Relaxed structures: TaNb4VC3

In TaNb4VC3, every Nb atom was replaced by Ti, Mo or Hf. Each began in the structure of TaNb4VC3, and the atoms and the lattice relaxed within its symmetry.

TaHf4VC3 (P3m1), held on the lattice of TaNb4VC3, relaxed in PBEsol:
{"group": "P3m1", "cell": {"a": 3.077, "c": 14.582}, "sites": [["C", "1c", "2/3", "1/3", 0.3292], ["C", "1c", "2/3", "1/3", 0.6829], ["C", "1c", "2/3", "1/3", 0.9936], ["Hf", "1a", 0, 0, 0.0821], ["Hf", "1a", 0, 0, 0.4191], ["Hf", "1b", "1/3", "2/3", 0.5912], ["Hf", "1b", "1/3", "2/3", 0.905], ["Ta", "1b", "1/3", "2/3", 0.247], ["V", "1a", 0, 0, 0.75]]}
